Relaxed structures: TaZr2N3

A uniaxial stress strained TaZr2N3 along [100]. Positive strain is tensile. Indices refer to the conventional cell of the ordered crystal (I4/mmm). On the cubic axes of the simpler crystal in which Zr and Ta aren't told apart, [100] is of the type <110>. The atoms and the rest of the lattice relaxed, so that the only stress is the imposed one.

TaZr2N3 (I4/mmm), +1.5% uniaxial strain along [100], relaxed in r2SCAN (VASP):
{"group": "Immm", "cell": {"a": 3.171, "b": 3.247, "c": 13.547}, "sites": [["N", "2a", 0, 0, 0], ["N", "4i", 0, 0, 0.3346], ["Ta", "2c", 0, 0, 0.5], ["Zr", "4i", 0, 0, 0.1638]]}

TaZr2N3 (I4/mmm), +1.5% uniaxial strain along [100], relaxed in PBEsol (VASP):
{"group": "Immm", "cell": {"a": 3.149, "b": 3.225, "c": 13.444}, "sites": [["N", "2a", 0, 0, 0], ["N", "4i", 0, 0, 0.3356], ["Ta", "2c", 0, 0, 0.5], ["Zr", "4i", 0, 0, 0.1652]]}

TaZr2N3 (I4/mmm), +3% uniaxial strain along [100], relaxed in r2SCAN (VASP):
{"group": "Immm", "cell": {"a": 3.147, "b": 3.295, "c": 13.527}, "sites": [["N", "2a", 0, 0, 0], ["N", "4i", 0, 0, 0.3347], ["Ta", "2c", 0, 0, 0.5], ["Zr", "4i", 0, 0, 0.1639]]}

TaZr2N3 (I4/mmm), +3% uniaxial strain along [100], relaxed in PBEsol (VASP):
{"group": "Immm", "cell": {"a": 3.124, "b": 3.273, "c": 13.429}, "sites": [["N", "2a", 0, 0, 0], ["N", "4i", 0, 0, 0.3357], ["Ta", "2c", 0, 0, 0.5], ["Zr", "4i", 0, 0, 0.1654]]}

TaZr2N3 (I4/mmm), +4.5% uniaxial strain along [100], relaxed in r2SCAN (VASP):
{"group": "Immm", "cell": {"a": 3.126, "b": 3.343, "c": 13.504}, "sites": [["N", "2a", 0, 0, 0], ["N", "4i", 0, 0, 0.3347], ["Ta", "2c", 0, 0, 0.5], ["Zr", "4i", 0, 0, 0.164]]}

TaZr2N3 (I4/mmm), +4.5% uniaxial strain along [100], relaxed in PBEsol (VASP):
{"group": "Immm", "cell": {"a": 3.103, "b": 3.321, "c": 13.409}, "sites": [["N", "2a", 0, 0, 0], ["N", "4i", 0, 0, 0.3357], ["Ta", "2c", 0, 0, 0.5], ["Zr", "4i", 0, 0, 0.1654]]}

TaZr2N3 (I4/mmm), +4.5% uniaxial strain along [100], other dimensions held, relaxed in r2SCAN (VASP):
{"group": "Immm", "cell": {"a": 3.199, "b": 3.343, "c": 13.563}, "sites": [["N", "2a", 0, 0, 0], ["N", "4i", 0, 0, 0.3347], ["Ta", "2c", 0, 0, 0.5], ["Zr", "4i", 0, 0, 0.1637]]}

TaZr2N3 (I4/mmm), +4.5% uniaxial strain along [100], other dimensions held, relaxed in PBEsol (VASP):
{"group": "Immm", "cell": {"a": 3.178, "b": 3.321, "c": 13.459}, "sites": [["N", "2a", 0, 0, 0], ["N", "4i", 0, 0, 0.3357], ["Ta", "2c", 0, 0, 0.5], ["Zr", "4i", 0, 0, 0.1653]]}
